Relaxed structures: BaMgCu2

In BaMgCu2, every Mg atom was replaced by Li, Al or In. Each began in the structure of BaMgCu2, and the atoms and the lattice relaxed within its symmetry.

BaMgCu2 (R3m), relaxed in PBEsol (our DFT code):
{"group": "R3m", "cell": {"a": 4.288, "c": 18.354}, "sites": [["Ba", "3a", 0, 0, 0.0039], ["Cu", "3a", 0, 0, 0.4636], ["Cu", "3a", 0, 0, 0.7955], ["Mg", "3a", 0, 0, 0.1871]]}

BaMgCu2 (R3m), relaxed in WC (Quantum ESPRESSO):
{"group": "R3m", "cell": {"a": 4.288, "c": 18.224}, "sites": [["Ba", "3a", 0, 0, 0.0031], ["Cu", "3a", 0, 0, 0.4642], ["Cu", "3a", 0, 0, 0.7958], ["Mg", "3a", 0, 0, 0.187]]}

BaMgCu2 (R3m), relaxed in r2SCAN+D3(BJ) (GPAW):
{"group": "R3m", "cell": {"a": 4.333, "c": 18.275}, "sites": [["Ba", "3a", 0, 0, 0.9992], ["Cu", "3a", 0, 0, 0.2027], ["Cu", "3a", 0, 0, 0.5327], ["Mg", "3a", 0, 0, 0.8152]]}

BaMgCu2 (R3m), relaxed in HSE06 (our DFT code):
{"group": "R3m", "cell": {"a": 4.48, "c": 17.964}, "sites": [["Ba", "3a", 0, 0, 0.998], ["Cu", "3a", 0, 0, 0.4704], ["Cu", "3a", 0, 0, 0.7992], ["Mg", "3a", 0, 0, 0.1825]]}

BaLiCu2 (R3m), relaxed in PBEsol (our DFT code):
{"group": "R3m", "cell": {"a": 4.306, "c": 16.495}, "sites": [["Ba", "3a", 0, 0, 0.9968], ["Cu", "3a", 0, 0, 0.4742], ["Cu", "3a", 0, 0, 0.7975], ["Li", "3a", 0, 0, 0.1816]]}

BaLiCu2 (R3m), relaxed in WC (Quantum ESPRESSO):
{"group": "R3m", "cell": {"a": 4.294, "c": 16.492}, "sites": [["Ba", "3a", 0, 0, 0.0035], ["Cu", "3a", 0, 0, 0.2026], ["Cu", "3a", 0, 0, 0.5256], ["Li", "3a", 0, 0, 0.8181]]}

BaLiCu2 (R3m), relaxed in r2SCAN+D3(BJ) (GPAW):
{"group": "R3m", "cell": {"a": 4.329, "c": 16.697}, "sites": [["Ba", "3a", 0, 0, 0.9953], ["Cu", "3a", 0, 0, 0.4775], ["Cu", "3a", 0, 0, 0.7982], ["Li", "3a", 0, 0, 0.1793]]}

BaLiCu2 (R3m), relaxed in HSE06 (our DFT code):
{"group": "R3m", "cell": {"a": 4.436, "c": 17.065}, "sites": [["Ba", "3a", 0, 0, 0.9948], ["Cu", "3a", 0, 0, 0.4785], ["Cu", "3a", 0, 0, 0.7979], ["Li", "3a", 0, 0, 0.179]]}

BaAlCu2 (R3m), relaxed in PBEsol (our DFT code):
{"group": "R3m", "cell": {"a": 4.235, "c": 17.36}, "sites": [["Al", "3a", 0, 0, 0.1762], ["Ba", "3a", 0, 0, 0.9887], ["Cu", "3a", 0, 0, 0.484], ["Cu", "3a", 0, 0, 0.8014]]}

BaAlCu2 (R3m), relaxed in WC (Quantum ESPRESSO):
{"group": "R3m", "cell": {"a": 4.228, "c": 17.356}, "sites": [["Al", "3a", 0, 0, 0.8236], ["Ba", "3a", 0, 0, 0.0112], ["Cu", "3a", 0, 0, 0.199], ["Cu", "3a", 0, 0, 0.516]]}

BaAlCu2 (R3m), relaxed in r2SCAN+D3(BJ) (GPAW):
{"group": "R3m", "cell": {"a": 4.254, "c": 17.59}, "sites": [["Al", "3a", 0, 0, 0.1754], ["Ba", "3a", 0, 0, 0.9881], ["Cu", "3a", 0, 0, 0.4851], ["Cu", "3a", 0, 0, 0.8015]]}

BaAlCu2 (R3m), relaxed in HSE06 (our DFT code):
{"group": "R3m", "cell": {"a": 4.34, "c": 17.661}, "sites": [["Al", "3a", 0, 0, 0.8257], ["Ba", "3a", 0, 0, 0.0136], ["Cu", "3a", 0, 0, 0.1972], ["Cu", "3a", 0, 0, 0.5134]]}

BaInCu2 (R3m), relaxed in PBEsol (our DFT code):
{"group": "R3m", "cell": {"a": 4.342, "c": 17.828}, "sites": [["Ba", "3a", 0, 0, 0.997], ["Cu", "3a", 0, 0, 0.4685], ["Cu", "3a", 0, 0, 0.7972], ["In", "3a", 0, 0, 0.1874]]}

BaInCu2 (R3m), relaxed in WC (Quantum ESPRESSO):
{"group": "R3m", "cell": {"a": 4.334, "c": 17.811}, "sites": [["Ba", "3a", 0, 0, 0.0032], ["Cu", "3a", 0, 0, 0.203], ["Cu", "3a", 0, 0, 0.5314], ["In", "3a", 0, 0, 0.8122]]}

BaInCu2 (R3m), relaxed in r2SCAN+D3(BJ) (GPAW):
{"group": "R3m", "cell": {"a": 4.372, "c": 17.944}, "sites": [["Ba", "3a", 0, 0, 0.9952], ["Cu", "3a", 0, 0, 0.4707], ["Cu", "3a", 0, 0, 0.798], ["In", "3a", 0, 0, 0.1862]]}

BaInCu2 (R3m), relaxed in HSE06 (our DFT code):
{"group": "R3m", "cell": {"a": 4.491, "c": 17.951}, "sites": [["Ba", "3a", 0, 0, 0.0078], ["Cu", "3a", 0, 0, 0.2003], ["Cu", "3a", 0, 0, 0.5257], ["In", "3a", 0, 0, 0.8159]]}

BaAlCu2 (R3m), held on the lattice of BaMgCu2, relaxed in r2SCAN (our DFT code):
{"group": "R3m", "cell": {"a": 4.339, "c": 18.605}, "sites": [["Al", "3a", 0, 0, 0.1722], ["Ba", "3a", 0, 0, 0.9871], ["Cu", "3a", 0, 0, 0.4853], ["Cu", "3a", 0, 0, 0.8056]]}

BaAlCu2 (R3m), held on the lattice of BaMgCu2, relaxed in PBEsol (our DFT code):
{"group": "R3m", "cell": {"a": 4.289, "c": 18.348}, "sites": [["Al", "3a", 0, 0, 0.8267], ["Ba", "3a", 0, 0, 0.0116], ["Cu", "3a", 0, 0, 0.1955], ["Cu", "3a", 0, 0, 0.516]]}

BaAlCu2 (R3m), held on the lattice of BaMgCu2, relaxed in WC (Quantum ESPRESSO):
{"group": "R3m", "cell": {"a": 4.288, "c": 18.222}, "sites": [["Al", "3a", 0, 0, 0.1738], ["Ba", "3a", 0, 0, 0.9884], ["Cu", "3a", 0, 0, 0.4839], ["Cu", "3a", 0, 0, 0.804]]}

BaAlCu2 (R3m), held on the lattice of BaMgCu2, relaxed in r2SCAN+D3(BJ) (GPAW):
{"group": "R3m", "cell": {"a": 4.333, "c": 18.277}, "sites": [["Al", "3a", 0, 0, 0.8268], ["Ba", "3a", 0, 0, 0.0127], ["Cu", "3a", 0, 0, 0.1957], ["Cu", "3a", 0, 0, 0.5146]]}

BaAlCu2 (R3m), held on the lattice of BaMgCu2, relaxed in HSE06 (our DFT code):
{"group": "R3m", "cell": {"a": 4.481, "c": 17.96}, "sites": [["Al", "3a", 0, 0, 0.173], ["Ba", "3a", 0, 0, 0.9843], ["Cu", "3a", 0, 0, 0.4877], ["Cu", "3a", 0, 0, 0.8052]]}
